Crystal record: ZrCoSi2 (R-3m)

The starting structure is a calculated one from the Alexandria database (agm003176693).

Method
r2SCAN: meta-GGA DFT (our DFT code), gave the structure
HSE06: hybrid DFT (our DFT code), relaxed for itself

Computing times, on virtual CPUs of a shared AMD EPYC server
Method | k-points | One run
r2SCAN (our DFT code) | 12×12×12 | 34 s on 1 CPU
MS2 (VASP) | 12×12×12 | not given
HSEsol (our DFT code) | 10×10×10 | 37 s on 4 CPUs
HSE06 (our DFT code) | 10×10×10 | 37 s on 4 CPUs
PBEsol+DMFT (w2dynamics) | 14×14×14 | not given
One run is the wall time to compute the 4-atom cell from scratch, at fixed geometry with those k-points, plus any analysis of its bands, orbitals and charges, which differs between methods. DMFT's k-points and times are for primitive cells, which can have fewer atoms, and one run covers its bands and all the iterations of its loop.

The properties listed below are for a state with no moment on Co. The plasma energy is the unscreened one, from the bands' slopes on the Fermi surface, which was sampled on a fine grid of its own, and not on the k-mesh. It is not the plasmon's energy, which is shifted by transitions between bands. Among metals that have been measured, Drude fits to optical data mostly come within 10% of such values for simple and noble metals. They are up to about 40% lower for transition metals and their compounds, and lower still for strongly correlated ones. The mean over directions is a root mean square. The resistivity is only the part that phonons cause in a perfect, ordered crystal, by the Boltzmann equation with harmonic phonons and no thermal expansion. In tests, half of 74 compounds measured 1.1 to 2 times r2SCAN's value, or 1.2 to 2.1 times PBEsol's, in part from their defects. A quarter measured more, carbides often several times as much, and a few about a third less than was computed. The mean over directions is the inverse of the mean conductivity, and is near a polycrystal's value. HSE06 tends to make a metal's bands too wide and its moments too large, so a GGA is often nearer to measurement.

Structure
data_ZrCoSi2
_symmetry_space_group_name_H-M 'R-3m'
_symmetry_Int_Tables_number 166
_cell_length_a 3.794
_cell_length_b 3.794
_cell_length_c 13.87
_cell_angle_alpha 90
_cell_angle_beta 90
_cell_angle_gamma 120
loop_
_atom_site_label
_atom_site_fract_x
_atom_site_fract_y
_atom_site_fract_z
Si1 0 0 0.2126
Co1 0 0 0.5
Zr1 0 0 0

Properties
Formation energy (eV/atom): r2SCAN gives −0.695, HSE06 gives −0.639
Volume per atom (Å³): r2SCAN gives 14.41, HSE06 gives 14.26
Resistivity from phonons at 300 K (mean over directions), in μΩ cm: r2SCAN gives 22.4
Drude plasma energy (mean over directions), in eV: r2SCAN gives 4.58

It has no band gap in r2SCAN, and the states at the Fermi level are mainly Co d and Zr d. It has none in HSEsol or HSE06 either. Dynamical mean-field theory (PBEsol+DMFT in w2dynamics; U = 7.3 eV and J = 0.88 eV on Co d) describes the paramagnet at 600 K. Such results depend on U and J. The paramagnet is a Fermi liquid. It has a mass enhancement of 1.2 and no large unscreened d moment.

Stability
At 0 K, r2SCAN finds no imaginary vibration in a supercell of 256 atoms.